Computed properties of ZrW2Si2 (P4/mbm)

This crystal was derived from ZrTa2Si2 (P4/mbm) by replacing Ta by W.

How was it computed?
The DFT code relaxed the cell in r2SCAN, with the DFT code's soft PAW datasets, plane waves to 500 eV, Gaussian smearing of 0.1 eV. A copy was also relaxed with the hybrid HSE06 and PBEsol.

Computing times, on virtual CPUs of a shared AMD EPYC server
Method | k-points | One run
r2SCAN | 5×5×9 | 29 s on 1 CPU
PBEsol | 5×5×9 | 20 s on 1 CPU
r2SCAN+SOC | 5×5×9 | 2.4 min on 8 CPUs
HSE06 | 5×5×9 | 41 s on 6 CPUs
One run is the wall time to compute the 10-atom cell from scratch, at fixed geometry with those k-points, plus any analysis of its bands, orbitals and charges, which differs between methods.

A machine-learned potential finds that this structure, once disturbed, distorts and gains at least 7 meV per atom. HSE06 tends to make a metal's bands too wide and its moments too large, so a GGA is often nearer to measurement. The density of states is a broadened average over interpolated bands, and can be 20% or more from the value at the Fermi level itself.

Where are the atoms?
The crystal is tetragonal (P4/mbm). Its primitive cell in JSON:
{"lattice_angstrom": [[6.9372, 0.0, 0.0], [0.0, 6.9372, 0.0], [0.0, 0.0, 3.2482]], "species": ["Si", "Si", "Si", "Si", "Zr", "Zr", "W", "W", "W", "W"], "fractional": [[0.3671, 0.8671, 0.0], [0.6329, 0.1329, 0.0], [0.1329, 0.3671, 0.0], [0.8671, 0.6329, 0.0], [0.0, 0.0, 0.0], [0.5, 0.5, 0.0], [0.1538, 0.6538, 0.5], [0.8462, 0.3462, 0.5], [0.3462, 0.1538, 0.5], [0.6538, 0.8462, 0.5]]}

What does the calculation predict?
Method | Formation energy (eV/atom) | Volume per atom (Å³) | Bulk modulus (GPa) | Density of states at E_F (states/eV per atom)
r2SCAN | −0.228 | 15.63 | n/a | 0.61
HSE06 | −0.233 | 15.52 | n/a | 0.49
PBEsol | −0.304 | 15.46 | 207 | 0.61

It has no band gap in r2SCAN, and the states at the Fermi level are mainly W d and Zr d. It has none in HSE06 either.

What is known of its stability?
At 0 K, PBEsol finds no imaginary vibration at the zone centre, though the machine-learned potential PET-OMAD-S finds it unstable, with imaginary vibration at the zone centre (down to 63i cm⁻¹).